Relaxed structures: TaPtS2Se2

In TaPtS2Se2, every Ta atom was replaced by Nb, W or Re. Each began in the structure of TaPtS2Se2, and the atoms and the lattice relaxed within its symmetry.

TaPtS2Se2 (Cm), relaxed in rev-vdW-DF2 (VASP):
{"group": "Cm", "cell": {"a": 13.126, "b": 3.513, "c": 5.995, "beta": 116.49}, "sites": [["Pt", "2a", 0.0027, 0, 0.9646], ["S", "2a", 0.1396, 0.5, 0.9667], ["S", "2a", 0.3613, 0.5, 0.5231], ["Se", "2a", 0.1174, 0, 0.4439], ["Se", "2a", 0.382, 0, 0.0461], ["Ta", "2a", 0.4969, 0, 0.5557]]}

NbPtS2Se2 (Cm), relaxed in rev-vdW-DF2 (VASP):
{"group": "Cm", "cell": {"a": 13.037, "b": 3.508, "c": 6.001, "beta": 116.8}, "sites": [["Nb", "2a", 0.4967, 0, 0.5563], ["Pt", "2a", 0.0028, 0, 0.9638], ["S", "2a", 0.1414, 0.5, 0.9687], ["S", "2a", 0.3596, 0.5, 0.5252], ["Se", "2a", 0.118, 0, 0.4414], ["Se", "2a", 0.3815, 0, 0.0447]]}

WPtS2Se2 (Cm), unstable to distortion according to a learned potential, relaxed in rev-vdW-DF2 (VASP):
{"group": "Cm", "cell": {"a": 13.035, "b": 3.4, "c": 6.087, "beta": 117.05}, "sites": [["Pt", "2a", 0.4994, 0.5, 0.9589], ["S", "2a", 0.1397, 0.5, 0.9655], ["S", "2a", 0.3624, 0.5, 0.5145], ["Se", "2a", 0.1157, 0, 0.4444], ["Se", "2a", 0.3801, 0, 0.0553], ["W", "2a", 0.0027, 0.5, 0.5615]]}

RePtS2Se2 (Cm), unstable to distortion according to a learned potential, relaxed in rev-vdW-DF2 (VASP):
{"group": "Cm", "cell": {"a": 12.336, "b": 3.556, "c": 5.963, "beta": 116.24}, "sites": [["Pt", "2a", 0.4965, 0.5, 0.9526], ["Re", "2a", 0.0039, 0.5, 0.5658], ["S", "2a", 0.1442, 0.5, 0.9693], ["S", "2a", 0.365, 0.5, 0.5117], ["Se", "2a", 0.1139, 0, 0.4458], ["Se", "2a", 0.3766, 0, 0.0548]]}

RePtS2Se2 (Cm), held on the lattice of TaPtS2Se2, relaxed in r2SCAN+D3(BJ) (VASP):
{"group": "Cm", "cell": {"a": 13.196, "b": 3.507, "c": 5.997, "beta": 116.39}, "sites": [["Pt", "2a", 0.4978, 0.5, 0.96], ["Re", "2a", 0.0054, 0.5, 0.5654], ["S", "2a", 0.1309, 0.5, 0.9678], ["S", "2a", 0.3745, 0.5, 0.5076], ["Se", "2a", 0.1071, 0, 0.4453], ["Se", "2a", 0.3843, 0, 0.0539]]}

RePtS2Se2 (Cm), held on the lattice of TaPtS2Se2, relaxed in rev-vdW-DF2 (VASP):
{"group": "Cm", "cell": {"a": 13.124, "b": 3.513, "c": 5.994, "beta": 116.49}, "sites": [["Pt", "2a", 0.4973, 0.5, 0.9562], ["Re", "2a", 0.0045, 0.5, 0.5664], ["S", "2a", 0.1357, 0.5, 0.97], ["S", "2a", 0.3713, 0.5, 0.5062], ["Se", "2a", 0.1092, 0, 0.4465], ["Se", "2a", 0.382, 0, 0.0547]]}
